Relaxed structures: TiPt2Al

One point defect at a time was put into strained TiPt2Al: Ti vacancy; Al-on-Ti antisite. The perfect cell has 48 atoms. Its lattice was held, and the atoms relaxed.

TiPt2Al (P4/mmm), under -1% of biaxial strain in the (001) plane, relaxed in PBEsol:
{"group": "P4/mmm", "cell": {"a": 2.802, "c": 7.37}, "sites": [["Al", "1a", 0, 0, 0], ["Pt", "2h", 0.5, 0.5, 0.2339], ["Ti", "1b", 0, 0, 0.5]]}

TiPt2Al (P4/mmm), under -1% of biaxial strain in the (001) plane, relaxed in r2SCAN:
{"group": "P4/mmm", "cell": {"a": 2.802, "c": 7.426}, "sites": [["Al", "1a", 0, 0, 0], ["Pt", "2h", 0.5, 0.5, 0.232], ["Ti", "1b", 0, 0, 0.5]]}

A neutral Ti vacancy in TiPt2Al (P4/mmm), under -1% of biaxial strain in the (001) plane, 48-atom cell, relaxed in PBEsol:
{"group": "Fmmm", "cell": {"a": 11.207, "b": 14.739, "c": 16.811}, "sites": [["Al", "8e", 0.25, 0.25, 0], ["Al", "8h", 0, 0.2485, 0], ["Al", "16j", 0.25, 0.25, 0.1667], ["Al", "16m", 0, 0.2484, 0.167], ["Pt", "32p", 0.1244, 0.1353, 0.4166], ["Pt", "32p", 0.1247, 0.1312, 0.25], ["Pt", "32p", 0.1256, 0.1315, 0.0831], ["Ti", "4a", 0, 0, 0], ["Ti", "8g", 0.2358, 0, 0.5], ["Ti", "8i", 0, 0, 0.1647], ["Ti", "8i", 0, 0, 0.3407], ["Ti", "16n", 0.2464, 0, 0.3351]]}

A neutral Ti vacancy in TiPt2Al (P4/mmm), under -1% of biaxial strain in the (001) plane, 48-atom cell, relaxed in r2SCAN:
{"group": "Fmmm", "cell": {"a": 11.207, "b": 14.852, "c": 16.811}, "sites": [["Al", "8e", 0.25, 0.25, 0], ["Al", "8h", 0, 0.2481, 0], ["Al", "16j", 0.25, 0.25, 0.1669], ["Al", "16m", 0, 0.2482, 0.1671], ["Pt", "32p", 0.1243, 0.1366, 0.4166], ["Pt", "32p", 0.1247, 0.1319, 0.25], ["Pt", "32p", 0.1258, 0.1323, 0.0831], ["Ti", "4a", 0, 0, 0], ["Ti", "8g", 0.2335, 0, 0.5], ["Ti", "8i", 0, 0, 0.1639], ["Ti", "8i", 0, 0, 0.3414], ["Ti", "16n", 0.2453, 0, 0.3356]]}

A neutral Al-on-Ti antisite in TiPt2Al (P4/mmm), under -1% of biaxial strain in the (001) plane, 48-atom cell, relaxed in PBEsol:
{"group": "Fmmm", "cell": {"a": 11.207, "b": 14.739, "c": 16.811}, "sites": [["Al", "4b", 0, 0, 0.5], ["Al", "8e", 0.25, 0.25, 0], ["Al", "8h", 0, 0.2494, 0], ["Al", "16j", 0.25, 0.25, 0.1659], ["Al", "16m", 0, 0.2495, 0.3338], ["Pt", "32p", 0.1249, 0.1333, 0.25], ["Pt", "32p", 0.1252, 0.1326, 0.0833], ["Pt", "32p", 0.1252, 0.1317, 0.4167], ["Ti", "4a", 0, 0, 0], ["Ti", "8g", 0.2453, 0, 0], ["Ti", "8i", 0, 0, 0.1651], ["Ti", "8i", 0, 0, 0.3307], ["Ti", "16n", 0.2497, 0, 0.3327]]}

A neutral Al-on-Ti antisite in TiPt2Al (P4/mmm), under -1% of biaxial strain in the (001) plane, 48-atom cell, relaxed in r2SCAN:
{"group": "Fmmm", "cell": {"a": 11.207, "b": 14.852, "c": 16.811}, "sites": [["Al", "4b", 0, 0, 0.5], ["Al", "8e", 0.25, 0.25, 0], ["Al", "8h", 0, 0.2492, 0], ["Al", "16j", 0.25, 0.25, 0.1658], ["Al", "16m", 0, 0.2495, 0.3339], ["Pt", "32p", 0.1249, 0.1343, 0.2499], ["Pt", "32p", 0.1251, 0.1325, 0.4167], ["Pt", "32p", 0.1252, 0.1334, 0.0834], ["Ti", "4a", 0, 0, 0], ["Ti", "8g", 0.2456, 0, 0], ["Ti", "8i", 0, 0, 0.1652], ["Ti", "8i", 0, 0, 0.331], ["Ti", "16n", 0.2494, 0, 0.3329]]}
